Computed properties of Hf4SbC2As (P-6m2)

This crystal was modelled from Hf4SnC2As (P-6m2) by replacing Sn by Sb.

r2SCAN: meta-GGA DFT (our DFT code), gave the structure
PBEsol: plane-wave DFT (our DFT code), relaxed for itself

Computing times, on virtual CPUs of a shared AMD EPYC server
Method | k-points | One run
r2SCAN (our DFT code) | 12×12×3 | 90 s on 1 CPU
PBEsol (our DFT code) | 12×12×3 | 51 s on 1 CPU
rSCAN (GPAW) | 12×12×3 | not given
r2SCAN-L (VASP) | 12×12×3 | not given
HSE06 (our DFT code) | 10×10×3 | 68 s on 8 CPUs
One run is the wall time to compute the 8-atom cell from scratch, at fixed geometry with those k-points, plus any analysis of its bands, orbitals and charges, which differs between methods.

The formation energy's elemental references include diamond-cubic C. The resistivity is only the part that phonons cause in a perfect, ordered crystal, by the Boltzmann equation with harmonic phonons and no thermal expansion. In tests, half of 74 compounds measured 1.1 to 2 times r2SCAN's value, or 1.2 to 2.1 times PBEsol's, in part from their defects. A quarter measured more, carbides often several times as much, and a few about a third less than was computed. Spin-orbit coupling is left out, and can matter with Hf: in tests with Ta, W, Re, Ir and Pt, leaving it out put the resistivity 4 to 36% low. With a mean free path under about 3 nm a real metal's resistivity begins to saturate. That is left out, and may be why PBEsol puts titanium's and vanadium's about 25% high. Vanadium's is 60% high in r2SCAN, which makes its coupling too strong. The mean over directions is the inverse of the mean conductivity, and is near a polycrystal's value.

{"space_group": "P-6m2 (No. 187)", "abc_angstrom": [3.418, 3.418, 13.096], "angles": [90, 90, 120], "sites": [["C", "2h", 0.3333, 0.6667, 0.2631], ["As", "1b", 0, 0, 0.5], ["Sb", "1e", 0.6667, 0.3333, 0], ["Hf", "2i", 0.6667, 0.3333, 0.357], ["Hf", "2g", 0, 0, 0.1718]]}

Formation energy (eV/atom): r2SCAN gives −0.996, PBEsol gives −0.937
Volume per atom (Å³): r2SCAN gives 16.56, PBEsol gives 16.17
Resistivity from phonons at 300 K (mean over directions), in μΩ cm: r2SCAN gives 58.2, PBEsol gives 35.1
Bulk modulus (GPa): PBEsol gives 166

It has no band gap in r2SCAN, and the states at the Fermi level are mainly Hf d. It has none in HSE06 either.

At 0 K, r2SCAN finds no imaginary vibration in a supercell of 256 atoms.